Relaxed structures: TiSi2

Biaxial strain was applied to TiSi2 in the (001) plane. Positive strain is tensile. The atoms and the rest of the lattice relaxed, so that the only stress is the imposed one.

TiSi2 (Cmcm), -0.75% biaxial strain in the (001) plane, relaxed in PBEsol (VASP):
{"group": "Cmcm", "cell": {"a": 3.49, "b": 13.249, "c": 3.571}, "sites": [["Si", "4c", 0, 0.2493, 0.75], ["Si", "4c", 0, 0.4398, 0.25], ["Ti", "4c", 0, 0.1022, 0.25]]}

TiSi2 (Cmcm), +0.75% biaxial strain in the (001) plane, relaxed in PBEsol (VASP):
{"group": "Cmcm", "cell": {"a": 3.543, "b": 13.45, "c": 3.542}, "sites": [["Si", "4c", 0, 0.2499, 0.25], ["Si", "4c", 0, 0.4401, 0.75], ["Ti", "4c", 0, 0.1027, 0.75]]}

TiSi2 (Cmcm), +1.5% biaxial strain in the (001) plane, relaxed in PBEsol (VASP):
{"group": "Cmcm", "cell": {"a": 3.57, "b": 13.55, "c": 3.529}, "sites": [["Si", "4c", 0, 0.2502, 0.25], ["Si", "4c", 0, 0.4402, 0.75], ["Ti", "4c", 0, 0.103, 0.75]]}

TiSi2 (Cmcm), +1.5% biaxial strain in the (001) plane, other dimensions held, relaxed in PBEsol (VASP):
{"group": "Cmcm", "cell": {"a": 3.57, "b": 13.55, "c": 3.556}, "sites": [["Si", "4c", 0, 0.25, 0.25], ["Si", "4c", 0, 0.4404, 0.75], ["Ti", "4c", 0, 0.103, 0.75]]}
